Relaxed structures: SiGe

One point defect at a time was put into strained SiGe: Si vacancy (next to 1 Ge and 3 Si); Ge-on-Si antisite (next to 1 Ge and 3 Si); Ge vacancy (next to 1 Ge and 3 Si). The perfect cell has 32 atoms. Its lattice was held, and the atoms relaxed.

A neutral Si vacancy (next to 1 Ge and 3 Si) in SiGe (R3m), under +2.4% of biaxial strain in the (0001) plane ({111} on the underlying cubic axes), 32-atom cell, relaxed in PBEsol (GPAW):
{"group": "R3m", "cell": {"a": 16.089, "c": 9.537}, "sites": [["Ge", "3a", 0, 0, 0.4741], ["Ge", "9b", 0.0002, 0.5001, 0.2427], ["Ge", "9b", 0.0807, 0.1613, 0.1657], ["Ge", "9b", 0.1633, 0.0817, 0.825], ["Ge", "18c", 0.0841, 0.4144, 0.1587], ["Si", "9b", 0.0003, 0.5002, 0.4972], ["Si", "9b", 0.0836, 0.1671, 0.9105], ["Si", "9b", 0.1657, 0.0829, 0.5696], ["Si", "18c", 0.0864, 0.4172, 0.9063]]}

A neutral Ge-on-Si antisite (next to 1 Ge and 3 Si) in SiGe (R3m), under +2.4% of biaxial strain in the (0001) plane ({111} on the underlying cubic axes), 32-atom cell, relaxed in PBEsol (GPAW):
{"group": "R3m", "cell": {"a": 16.089, "c": 9.537}, "sites": [["Ge", "3a", 0, 0, 0.2468], ["Ge", "3a", 0, 0, 0.5038], ["Ge", "9b", 0.0002, 0.5001, 0.2512], ["Ge", "9b", 0.0845, 0.169, 0.1666], ["Ge", "9b", 0.165, 0.0825, 0.8347], ["Ge", "18c", 0.0838, 0.415, 0.1673], ["Si", "9b", 0, 0.5, 0.5037], ["Si", "9b", 0.0845, 0.1689, 0.9141], ["Si", "9b", 0.1674, 0.0837, 0.5826], ["Si", "18c", 0.0847, 0.4156, 0.9145]]}

A neutral Ge vacancy (next to 1 Ge and 3 Si) in SiGe (R3m), under +2.4% of biaxial strain in the (0001) plane ({111} on the underlying cubic axes), 32-atom cell, relaxed in PBEsol (GPAW):
31
Lattice="0 0 -9.5372 0 -9.2888 -3.1791 -8.0443 -4.6444 3.1791" pbc="T T T"
Ge -1.981 -8.123 -11.108
Si -0.019 -4.624 -11.092
Ge -4.054 -9.347 -7.952
Ge -6.058 -5.752 -7.883
Ge -1.985 -5.79 -7.939
Si -4.036 -2.33 -7.877
Si -6.113 -10.479 -7.255
Si -2.028 -3.453 -7.179
Ge -4.032 -6.977 -7.142
Si -5.983 -3.454 -6.958
Ge -6.076 -10.469 -4.821
Ge -2.077 -3.482 -4.773
Si -4.015 -6.993 -4.734
Ge -8.025 -6.943 -4.75
Si -4.087 -4.699 -4.076
Si -8.033 -11.661 -3.975
Si -6.013 -8.122 -4.013
Si -2.022 -8.12 -3.979
Ge -0.014 -4.648 -3.963
Ge -7.854 -4.534 -4.038
Si -2.005 -1.157 -4.01
Ge -6.007 -8.113 -1.581
Ge -4.06 -4.672 -1.642
Si -8.04 -4.642 -1.591
Ge -1.991 -1.149 -1.579
Ge -8.01 -11.659 -1.525
Si -4.004 -9.319 -0.821
Si -6.071 -5.771 -0.796
Si -1.996 -5.791 -0.834
Ge -4.054 -2.341 -0.79
Si -8.043 -6.98 2.379
